Relaxed structures: Al3InN2As2

The In and Al atoms of Al3InN2As2 were arranged in different patterns on the sites that they share. All patterns used one cell of 16 atoms with 8 of these sites, and the atoms and the lattice relaxed.

Al3InN2As2 (P3m1), P3m1 order with 22% unlike pairs, relaxed in PBE (VASP):
{"group": "P3m1", "cell": {"a": 3.692, "c": 12.135}, "sites": [["Al", "1a", 0, 0, 0.2733], ["Al", "1c", "2/3", "1/3", 0.4658], ["Al", "1c", "2/3", "1/3", 0.9822], ["As", "1a", 0, 0, 0.0701], ["As", "1a", 0, 0, 0.5518], ["In", "1a", 0, 0, 0.7703], ["N", "1c", "2/3", "1/3", 0.3098], ["N", "1c", "2/3", "1/3", 0.8266]]}

Al3InN2As2 (P3m1), P3m1 order with 33% unlike pairs, relaxed in PBE (VASP):
{"group": "P3m1", "cell": {"a": 3.692, "c": 12.134}, "sites": [["Al", "1a", 0, 0, 0.7733], ["Al", "1b", "1/3", "2/3", 0.4822], ["Al", "1b", "1/3", "2/3", 0.9658], ["As", "1a", 0, 0, 0.0518], ["As", "1a", 0, 0, 0.5701], ["In", "1a", 0, 0, 0.2703], ["N", "1b", "1/3", "2/3", 0.3266], ["N", "1b", "1/3", "2/3", 0.8098]]}

Al3InN2As2 (P3m1), P3m1 order with 28% unlike pairs, relaxed in PBE (VASP):
{"group": "P3m1", "cell": {"a": 3.643, "c": 24.683}, "sites": [["Al", "1a", 0, 0, 0.1126], ["Al", "1a", 0, 0, 0.6064], ["Al", "1a", 0, 0, 0.8737], ["Al", "1c", "2/3", "1/3", 0.0178], ["Al", "1c", "2/3", "1/3", 0.2576], ["Al", "1c", "2/3", "1/3", 0.5134], ["As", "1a", 0, 0, 0.2127], ["As", "1a", 0, 0, 0.4704], ["As", "1a", 0, 0, 0.7081], ["As", "1a", 0, 0, 0.9739], ["In", "1a", 0, 0, 0.3625], ["In", "1c", "2/3", "1/3", 0.7665], ["N", "1c", "2/3", "1/3", 0.0946], ["N", "1c", "2/3", "1/3", 0.334], ["N", "1c", "2/3", "1/3", 0.5906], ["N", "1c", "2/3", "1/3", 0.8555]]}

Al3InN2As2 (P3m1), P3m1 order with 6% unlike pairs, relaxed in PBE (VASP):
{"group": "P3m1", "cell": {"a": 3.645, "c": 24.637}, "sites": [["Al", "1a", 0, 0, 0.0974], ["Al", "1a", 0, 0, 0.6215], ["Al", "1a", 0, 0, 0.8602], ["Al", "1c", "2/3", "1/3", 0.0041], ["Al", "1c", "2/3", "1/3", 0.5272], ["Al", "1c", "2/3", "1/3", 0.7658], ["As", "1a", 0, 0, 0.1992], ["As", "1a", 0, 0, 0.4834], ["As", "1a", 0, 0, 0.7221], ["As", "1a", 0, 0, 0.9609], ["In", "1a", 0, 0, 0.375], ["In", "1c", "2/3", "1/3", 0.2586], ["N", "1c", "2/3", "1/3", 0.0815], ["N", "1c", "2/3", "1/3", 0.3461], ["N", "1c", "2/3", "1/3", 0.6041], ["N", "1c", "2/3", "1/3", 0.843]]}
